Relaxed structures: SnSi3

Films of SnSi3 with (010) faces were cut to different thicknesses. Hydrogen caps every broken bond. The in-plane lattice was held at the bulk's, and all atoms relaxed.

SnSi3 (Imm2), relaxed in HSE06 (our DFT code):
{"group": "Imm2", "cell": {"a": 4.027, "b": 13.256, "c": 6.984}, "sites": [["Si", "4d", 0, 0.1521, 0.6826], ["Si", "4d", 0, 0.3302, 0.6497], ["Si", "4d", 0, 0.4065, 0.3394], ["Sn", "4d", 0, 0.1027, 0.3283]]}

The (010) surface of SnSi3 (Imm2), 6.6 Å film, hydrogen-capped, relaxed in HSE06 (our DFT code):
12
Lattice="4.0265 0 0 0 6.9841 0 0 0 20.3898" pbc="T T F"
H 0 2.305 6.373
H 2.013 5.846 6.811
Sn 0 2.325 8.089
Si 2.013 5.828 8.305
Si 2.013 1.072 9.027
Si 0 4.744 9.006
Si 2.013 1.252 11.384
Si 0 4.565 11.362
Si 0 2.336 12.085
Sn 2.013 5.817 12.301
H 0 2.354 13.579
H 2.013 5.797 14.017

The (010) surface of SnSi3 (Imm2), 6.6 Å film, hydrogen-capped, relaxed in PBEsol (VASP):
12
Lattice="4.0236 0 0 0 6.9618 0 0 0 20.3898" pbc="T T F"
H 0 2.294 6.372
H 2.012 5.831 6.797
Sn 0 2.316 8.095
Si 2.012 5.809 8.305
Si 2.012 1.069 9.033
Si 0 4.731 9.004
Si 2.012 1.25 11.386
Si 0 4.55 11.357
Si 0 2.328 12.085
Sn 2.012 5.797 12.295
H 0 2.351 13.593
H 2.012 5.774 14.018

The (010) surface of SnSi3 (Imm2), 6.6 Å film, hydrogen-capped, relaxed in r2SCAN (our DFT code):
12
Lattice="4.0307 0 0 0 6.9896 0 0 0 20.3898" pbc="T T F"
H 0 2.304 6.369
H 2.015 5.853 6.808
Sn 0 2.326 8.088
Si 2.015 5.834 8.302
Si 2.015 1.072 9.028
Si 0 4.75 9.004
Si 2.015 1.255 11.386
Si 0 4.567 11.362
Si 0 2.339 12.088
Sn 2.015 5.821 12.302
H 0 2.359 13.582
H 2.015 5.799 14.02

The (010) surface of SnSi3 (Imm2), 13.2 Å film, hydrogen-capped, relaxed in HSE06 (our DFT code):
20
Lattice="4.0265 0 0 0 6.9841 0 0 0 27.0031" pbc="T T F"
H 0 2.174 6.35
H 2.013 5.962 6.83
Sn 0 2.294 8.062
Si 2.013 5.854 8.323
Si 0 4.714 8.944
Si 2.013 1.104 9.081
Si 0 4.514 11.297
Si 2.013 1.307 11.447
Sn 2.013 5.811 12.135
Si 0 2.356 12.274
Si 0 2.356 14.729
Sn 2.013 5.811 14.868
Si 2.013 1.307 15.556
Si 0 4.514 15.706
Si 2.013 1.104 17.922
Si 0 4.714 18.059
Si 2.013 5.854 18.681
Sn 0 2.294 18.942
H 2.013 5.962 20.173
H 0 2.174 20.654

The (010) surface of SnSi3 (Imm2), 13.2 Å film, hydrogen-capped, relaxed in PBEsol (VASP):
20
Lattice="4.0236 0 0 0 6.9618 0 0 0 27.0031" pbc="T T F"
H 0 2.143 6.352
H 2.012 5.961 6.826
Sn 0 2.28 8.07
Si 2.012 5.837 8.331
Si 0 4.698 8.942
Si 2.012 1.101 9.099
Si 0 4.498 11.293
Si 2.012 1.311 11.459
Sn 2.012 5.793 12.135
Si 0 2.353 12.28
Si 0 2.353 14.723
Sn 2.012 5.793 14.868
Si 2.012 1.311 15.544
Si 0 4.498 15.71
Si 2.012 1.101 17.905
Si 0 4.698 18.061
Si 2.012 5.837 18.673
Sn 0 2.28 18.933
H 2.012 5.961 20.177
H 0 2.143 20.651

The (010) surface of SnSi3 (Imm2), 13.2 Å film, hydrogen-capped, relaxed in r2SCAN (our DFT code):
20
Lattice="4.0307 0 0 0 6.9896 0 0 0 27.0031" pbc="T T F"
H 0 2.168 6.341
H 2.015 5.971 6.819
Sn 0 2.296 8.055
Si 2.015 5.86 8.311
Si 0 4.72 8.935
Si 2.015 1.103 9.076
Si 0 4.517 11.29
Si 2.015 1.309 11.443
Sn 2.015 5.815 12.134
Si 0 2.36 12.271
Si 0 2.36 14.732
Sn 2.015 5.815 14.869
Si 2.015 1.309 15.56
Si 0 4.517 15.713
Si 2.015 1.103 17.927
Si 0 4.72 18.069
Si 2.015 5.86 18.693
Sn 0 2.296 18.949
H 2.015 5.971 20.184
H 0 2.168 20.662

The (010) surface of SnSi3 (Imm2), 19.8 Å film, hydrogen-capped, relaxed in HSE06 (our DFT code):
28
Lattice="4.0265 0 0 0 6.9841 0 0 0 33.6165" pbc="T T F"
H 0 2.15 6.345
H 2.013 5.979 6.824
Sn 0 2.287 8.056
Si 2.013 5.856 8.315
Si 0 4.71 8.926
Si 2.013 1.104 9.086
Si 0 4.508 11.278
Si 2.013 1.31 11.455
Sn 2.013 5.805 12.111
Si 0 2.363 12.283
Si 0 2.365 14.75
Sn 2.013 5.798 14.838
Si 2.013 1.278 15.532
Si 0 4.544 15.726
Si 2.013 1.052 17.891
Si 0 4.77 18.085
Sn 0 2.306 18.778
Si 2.013 5.857 18.867
Si 2.013 5.855 21.333
Sn 0 2.313 21.506
Si 0 4.802 22.162
Si 2.013 1.016 22.338
Si 0 4.596 24.53
Si 2.013 1.218 24.69
Si 0 2.364 25.301
Sn 2.013 5.779 25.56
H 0 2.487 26.792
H 2.013 5.642 27.271

The (010) surface of SnSi3 (Imm2), 19.8 Å film, hydrogen-capped, relaxed in PBEsol (VASP):
28
Lattice="4.0236 0 0 0 6.9618 0 0 0 33.6165" pbc="T T F"
H 0 2.113 6.356
H 2.012 5.982 6.827
Sn 0 2.27 8.073
Si 2.012 5.839 8.33
Si 0 4.693 8.929
Si 2.012 1.1 9.113
Si 0 4.492 11.279
Si 2.012 1.316 11.475
Sn 2.012 5.787 12.114
Si 0 2.361 12.299
Si 0 2.361 14.753
Sn 2.012 5.775 14.842
Si 2.012 1.28 15.526
Si 0 4.528 15.736
Si 2.012 1.047 17.88
Si 0 4.761 18.09
Sn 0 2.294 18.775
Si 2.012 5.842 18.864
Si 2.012 5.842 21.318
Sn 0 2.306 21.503
Si 0 4.797 22.141
Si 2.012 1.011 22.337
Si 0 4.581 24.503
Si 2.012 1.212 24.688
Si 0 2.358 25.287
Sn 2.012 5.751 25.544
H 0 2.501 26.79
H 2.012 5.594 27.26

The (010) surface of SnSi3 (Imm2), 19.8 Å film, hydrogen-capped, relaxed in r2SCAN (our DFT code):
28
Lattice="4.0307 0 0 0 6.9896 0 0 0 33.6165" pbc="T T F"
H 0 2.145 6.33
H 2.015 5.987 6.805
Sn 0 2.288 8.042
Si 2.015 5.862 8.296
Si 0 4.716 8.91
Si 2.015 1.103 9.074
Si 0 4.512 11.265
Si 2.015 1.312 11.443
Sn 2.015 5.81 12.104
Si 0 2.366 12.273
Si 0 2.368 14.744
Sn 2.015 5.802 14.835
Si 2.015 1.281 15.531
Si 0 4.546 15.726
Si 2.015 1.051 17.891
Si 0 4.776 18.086
Sn 0 2.307 18.782
Si 2.015 5.863 18.872
Si 2.015 5.861 21.344
Sn 0 2.315 21.513
Si 0 4.807 22.174
Si 2.015 1.017 22.352
Si 0 4.598 24.543
Si 2.015 1.222 24.707
Si 0 2.367 25.32
Sn 2.015 5.783 25.574
H 0 2.492 26.811
H 2.015 5.64 27.287
